Computed properties of Ba8Pd4TeS3 (C2/m)

This crystal was derived from Ba2PdSe (R-3m) by replacing Se by S, then rearranging the S and Pd atoms into a pattern of space group Imma, then replacing 25% of the S by Te in an ordered pattern.

Structure relaxed by HSE06 in the program VASP. Relaxed separately: r2SCAN (VASP) and the machine-learned potential PET-OMAD-S+D3(BJ).

Computing times, on virtual CPUs of a shared Intel Xeon server
Method | k-points | One run
HSE06 (VASP) | 2×2×2 | 24 min on 16 CPUs
r2SCAN (VASP) | 4×4×4 | 12 min on 16 CPUs
PET-OMAD-S+D3(BJ) | n/a | under 1 s on 1 CPU
One run is the wall time to compute the 16-atom cell from scratch, at fixed geometry with those k-points, plus any analysis of its bands, orbitals and charges, which differs between methods. Semilocal runs correct the energies, forces and stresses of HSE06 (VASP) for a coarse k-mesh, and a single run's time leaves them out.

Spin-orbit coupling is left out of the properties listed below, though the crystal holds Te. The formation energy's elemental references include the S8 molecule. The HSE06 k-mesh is coarse, which can put its gap about 0.05 eV off.

Monoclinic, C2/m (No. 12), with a = 13.115 Å, b = 13.118 Å, c = 9.269 Å, β = 134.9°
Te 2c (0, 0, 1/2)
S 4e (1/4, 1/4, 0), 2a (0, 0, 0)
Pd 4f (1/4, 1/4, 1/2), 2d (0, 1/2, 1/2), 2b (0, 1/2, 0)
Ba 4h (0, 0.2561, 1/2), 4i (0.2552, 0, 0.013), 4g (0, 0.2475, 0), 4i (0.2505, 0, 0.489)

Band gap (eV): HSE06 gives 0.65, r2SCAN gives 0.58
Formation energy (eV/atom): HSE06 gives −1.348, r2SCAN gives −1.357, PET-OMAD-S+D3(BJ) gives −1.137
Volume per atom (Å³): HSE06 gives 35.28, r2SCAN gives 35.01, PET-OMAD-S+D3(BJ) gives 31.81
Bulk modulus (GPa): PET-OMAD-S+D3(BJ) gives 39

In HSE06 the gap is indirect; the valence edge is mainly Pd s and Ba p. PBEsol in the program Quantum ESPRESSO disagrees on the band gap, giving 0.26 eV.

At 0 K, PET-OMAD-S+D3(BJ) finds no imaginary vibration at the zone centre. Its HSE06 energy of mixing from Ba2PdS and Ba2PdTe in the Imma structure is +16 meV/atom.